CsCrSb2S7 (C2)

This crystal was derived from CsCrP2S7 (C2) by replacing P by Sb.

The geometry is from HSE06 (our DFT code, 420 eV cutoff) under symmetry constraints. Values from r2SCAN (our DFT code) follow a separate relaxation.

Computing times, on virtual CPUs of a shared AMD EPYC server
Method | k-points | One run
HSE06 (our DFT code) | 4×4×4 | 3.4 min on 6 CPUs
HSE06 (VASP) | 3×3×3 | not given
r2SCAN (our DFT code) | 4×4×4 | 3 min on 1 CPU
r2SCAN+rVV10 (VASP) | 4×4×4 | not given
OFR2 (VASP) | 4×4×4 | not given
HISS (our DFT code) | 2×2×2 | 98 s on 1 CPU
PBEsol+DMFT (w2dynamics) | 6×6×6 | not given
One run is the wall time to compute the 11-atom cell from scratch, at fixed geometry with those k-points, plus any analysis of its bands, orbitals and charges, which differs between methods. Semilocal runs correct the energies, forces and stresses of HSE06 (VASP) for a coarse k-mesh, and a single run's time leaves them out. DMFT's k-points and times are for primitive cells, which can have fewer atoms, and one run covers its bands and all the iterations of its loop.

Spin-orbit coupling is left out of the properties listed below, though the crystal holds Sb. The formation energy's elemental references include the S8 molecule. Bulk CsCrSb2S7 was computed with parallel spins. At its relaxed geometry under PBEsol, the lower of two antiparallel starts ends within 15 meV per magnetic atom, so the true order is left open.

The crystal is monoclinic (C2). Its primitive cell in JSON:
{"lattice_angstrom": [[4.6862, -5.1558, 0.0404], [4.6862, 5.1558, 0.0404], [-0.9026, 0.0, 7.1838]], "species": ["Sb", "Sb", "S", "S", "S", "S", "S", "S", "S", "Cr", "Cs"], "fractional": [[0.9571, 0.4541, 0.5628], [0.5459, 0.0429, 0.4372], [0.894, 0.106, 0.5], [0.7035, 0.5797, 0.7028], [0.4203, 0.2965, 0.2972], [0.5324, 0.7603, 0.2421], [0.2397, 0.4676, 0.7579], [0.4014, 0.906, 0.6799], [0.094, 0.5986, 0.3201], [0.4051, 0.5949, 0.5], [0.026, 0.974, 0.0]]}

At 0 K, PBEsol in our DFT code finds a vibration that is very soft or unstable.

Property | HSE06 | r2SCAN
Band gap (eV) | 2.44 | 1.50
Formation energy (eV/atom) | −0.517 | −0.568
Spin moment per atom (μB) | 0.27 | 0.27
Volume per atom (Å³) | 31.59 | 30.50

In HSE06 the valence edge is mainly S p; the conduction edge is mainly S p and Sb s. PBEsol in our DFT code disagrees on the band gap, giving 0.47 eV. Local-orbital LDA in the program SIESTA disagrees on the band gap, giving 0.65 eV. Dynamical mean-field theory (PBEsol+DMFT in w2dynamics; U = 4.5 eV and J = 0.7 eV on Cr d; a static U of 3 eV on S p and 2 eV on Sb p) describes the paramagnet at 600 K. Such results depend on U and J, and a gap is typically 0.6 eV off. The paramagnet is an insulator, whose states are 49% Cr d just below the gap and 42% just above. It has a gap of about 1.8 eV and unscreened d moments of up to 3.1 μB.